Relaxed structures: GaAlNAs

Biaxial strain was applied to GaAlNAs in the (0001) plane. Positive strain is tensile. The atoms and the rest of the lattice relaxed, so that the only stress is the imposed one.

GaAlNAs (P3m1), -1% biaxial strain in the (0001) plane, relaxed in r2SCAN:
{"group": "P3m1", "cell": {"a": 3.547, "c": 5.977}, "sites": [["Al", "1a", 0, 0, 0.0566], ["As", "1b", "1/3", "2/3", 0.8694], ["Ga", "1b", "1/3", "2/3", 0.4635], ["N", "1a", 0, 0, 0.3705]]}

GaAlNAs (P3m1), -2% biaxial strain in the (0001) plane, relaxed in r2SCAN:
{"group": "P3m1", "cell": {"a": 3.511, "c": 6.006}, "sites": [["Al", "1a", 0, 0, 0.0578], ["As", "1b", "1/3", "2/3", 0.8679], ["Ga", "1b", "1/3", "2/3", 0.464], ["N", "1a", 0, 0, 0.3702]]}

GaAlNAs (P3m1), -3% biaxial strain in the (0001) plane, relaxed in r2SCAN:
{"group": "P3m1", "cell": {"a": 3.475, "c": 6.035}, "sites": [["Al", "1a", 0, 0, 0.059], ["As", "1b", "1/3", "2/3", 0.8664], ["Ga", "1b", "1/3", "2/3", 0.4647], ["N", "1a", 0, 0, 0.3699]]}

GaAlNAs (P3m1), -3% biaxial strain in the (0001) plane, other dimensions held, relaxed in r2SCAN:
{"group": "P3m1", "cell": {"a": 3.475, "c": 5.948}, "sites": [["Al", "1a", 0, 0, 0.0582], ["As", "1b", "1/3", "2/3", 0.8666], ["Ga", "1b", "1/3", "2/3", 0.4638], ["N", "1a", 0, 0, 0.3715]]}
